Relaxed structures: SnAs

Hydrostatic pressure was applied to SnAs. The atoms and the lattice relaxed at each pressure.

SnAs (Fm-3m), relaxed in WC (GPAW):
{"group": "Fm-3m", "cell": {"a": 5.717}, "sites": [["As", "4a", 0, 0, 0], ["Sn", "4b", 0, 0, 0.5]]}

SnAs (Fm-3m), relaxed in optB88-vdW (CP2K):
{"group": "Fm-3m", "cell": {"a": 5.887}, "sites": [["As", "4a", 0, 0, 0], ["Sn", "4b", 0, 0, 0.5]]}

SnAs (Fm-3m), at 1.5 GPa, relaxed in PBEsol (our DFT code):
{"group": "Fm-3m", "cell": {"a": 5.675}, "sites": [["As", "4a", 0, 0, 0], ["Sn", "4b", 0, 0, 0.5]]}

SnAs (Fm-3m), at 1.5 GPa, relaxed in WC (GPAW):
{"group": "Fm-3m", "cell": {"a": 5.68}, "sites": [["As", "4a", 0, 0, 0], ["Sn", "4b", 0, 0, 0.5]]}

SnAs (Fm-3m), at 1.5 GPa, relaxed in r2SCAN (our DFT code):
{"group": "Fm-3m", "cell": {"a": 5.712}, "sites": [["As", "4a", 0, 0, 0], ["Sn", "4b", 0, 0, 0.5]]}

SnAs (Fm-3m), at 1.5 GPa, relaxed in optB88-vdW (CP2K):
{"group": "Fm-3m", "cell": {"a": 5.837}, "sites": [["As", "4a", 0, 0, 0], ["Sn", "4b", 0, 0, 0.5]]}

SnAs (Fm-3m), at 3 GPa, relaxed in WC (GPAW):
{"group": "Fm-3m", "cell": {"a": 5.646}, "sites": [["As", "4a", 0, 0, 0], ["Sn", "4b", 0, 0, 0.5]]}

SnAs (Fm-3m), at 3 GPa, relaxed in optB88-vdW (CP2K):
{"group": "Fm-3m", "cell": {"a": 5.794}, "sites": [["As", "4a", 0, 0, 0], ["Sn", "4b", 0, 0, 0.5]]}

SnAs (Fm-3m), at 4.5 GPa, relaxed in PBEsol (our DFT code):
{"group": "Fm-3m", "cell": {"a": 5.611}, "sites": [["As", "4a", 0, 0, 0], ["Sn", "4b", 0, 0, 0.5]]}

SnAs (Fm-3m), at 4.5 GPa, relaxed in WC (GPAW):
{"group": "Fm-3m", "cell": {"a": 5.616}, "sites": [["As", "4a", 0, 0, 0], ["Sn", "4b", 0, 0, 0.5]]}

SnAs (Fm-3m), at 4.5 GPa, relaxed in r2SCAN (our DFT code):
{"group": "Fm-3m", "cell": {"a": 5.646}, "sites": [["As", "4a", 0, 0, 0], ["Sn", "4b", 0, 0, 0.5]]}

SnAs (Fm-3m), at 4.5 GPa, relaxed in optB88-vdW (CP2K):
{"group": "Fm-3m", "cell": {"a": 5.754}, "sites": [["As", "4a", 0, 0, 0], ["Sn", "4b", 0, 0, 0.5]]}
